Relaxed structures: Ti3Ni3PtBi4

In Ti3Ni3PtBi4, every Bi atom was replaced by P, As or Sb. Each began in the structure of Ti3Ni3PtBi4, and the atoms and the lattice relaxed within its symmetry.

Ti3Ni3PtBi4 (Cm), relaxed in r2SCAN (VASP):
{"group": "Cm", "cell": {"a": 8.635, "b": 8.67, "c": 7.358, "beta": 125.26}, "sites": [["Bi", "2a", 0.2325, 0.5, 0.4435], ["Bi", "2a", 0.2555, 0, 0.531], ["Bi", "4b", 0.2575, 0.2381, 0.008], ["Ni", "2a", 0.0966, 0, 0.7394], ["Ni", "4b", 0.1308, 0.2309, 0.2621], ["Pt", "2a", 0.1397, 0.5, 0.74], ["Ti", "2a", 0.003, 0, 0.0048], ["Ti", "4b", 0.498, 0.251, 0.5006]]}

Ti3Ni3PtP4 (Cm), relaxed in PBEsol (VASP):
{"group": "Cm", "cell": {"a": 7.732, "b": 7.778, "c": 6.617, "beta": 124.91}, "sites": [["Ni", "2a", 0.3771, 0.5, 0.2496], ["Ni", "4b", 0.3744, 0.2483, 0.7479], ["P", "2a", 0.2515, 0, 0.5146], ["P", "2a", 0.2581, 0.5, 0.5002], ["P", "4b", 0.2437, 0.26, 0.9929], ["Pt", "2a", 0.3756, 0, 0.249], ["Ti", "2a", 0.4862, 0.5, 0.9865], ["Ti", "4b", 0.0076, 0.2404, 0.5092]]}

Ti3Ni3PtAs4 (Cm), relaxed in PBEsol (VASP):
{"group": "Cm", "cell": {"a": 7.969, "b": 8.015, "c": 6.805, "beta": 125.01}, "sites": [["As", "2a", 0.2443, 0, 0.5066], ["As", "2a", 0.2447, 0.5, 0.4738], ["As", "4b", 0.257, 0.2387, 0.0077], ["Ni", "2a", 0.1137, 0, 0.7453], ["Ni", "4b", 0.1279, 0.2448, 0.2562], ["Pt", "2a", 0.1289, 0.5, 0.7479], ["Ti", "2a", 0.0103, 0, 0.0108], ["Ti", "4b", 0.4941, 0.2568, 0.4939]]}

Ti3Ni3PtSb4 (Cm), relaxed in PBEsol (VASP):
{"group": "Cm", "cell": {"a": 8.358, "b": 8.412, "c": 7.139, "beta": 125.0}, "sites": [["Ni", "2a", 0.3972, 0.5, 0.2594], ["Ni", "4b", 0.3697, 0.2639, 0.7398], ["Pt", "2a", 0.3649, 0, 0.2561], ["Sb", "2a", 0.2482, 0.5, 0.4794], ["Sb", "2a", 0.2633, 0, 0.5422], ["Sb", "4b", 0.2428, 0.2609, 0.9934], ["Ti", "2a", 0.4939, 0.5, 0.9923], ["Ti", "4b", 0.0037, 0.2463, 0.5022]]}

Ti3Ni3PtSb4 (Cm), held on the lattice of Ti3Ni3PtBi4, relaxed in r2SCAN (VASP):
{"group": "Cm", "cell": {"a": 8.635, "b": 8.67, "c": 7.358, "beta": 125.26}, "sites": [["Ni", "2a", 0.1022, 0, 0.7395], ["Ni", "4b", 0.131, 0.2352, 0.2628], ["Pt", "2a", 0.135, 0.5, 0.7391], ["Sb", "2a", 0.2407, 0.5, 0.4638], ["Sb", "2a", 0.2508, 0, 0.5176], ["Sb", "4b", 0.255, 0.2411, 0.0065], ["Ti", "2a", 0.0048, 0, 0.0054], ["Ti", "4b", 0.4973, 0.2529, 0.498]]}

Ti3Ni3PtSb4 (Cm), held on the lattice of Ti3Ni3PtBi4, relaxed in PBEsol (VASP):
{"group": "Cm", "cell": {"a": 8.571, "b": 8.617, "c": 7.3, "beta": 125.16}, "sites": [["Ni", "2a", 0.1022, 0, 0.7398], ["Ni", "4b", 0.1308, 0.2352, 0.2623], ["Pt", "2a", 0.1351, 0.5, 0.74], ["Sb", "2a", 0.2398, 0.5, 0.462], ["Sb", "2a", 0.2512, 0, 0.5184], ["Sb", "4b", 0.2555, 0.2407, 0.0065], ["Ti", "2a", 0.005, 0, 0.006], ["Ti", "4b", 0.4971, 0.2531, 0.4981]]}
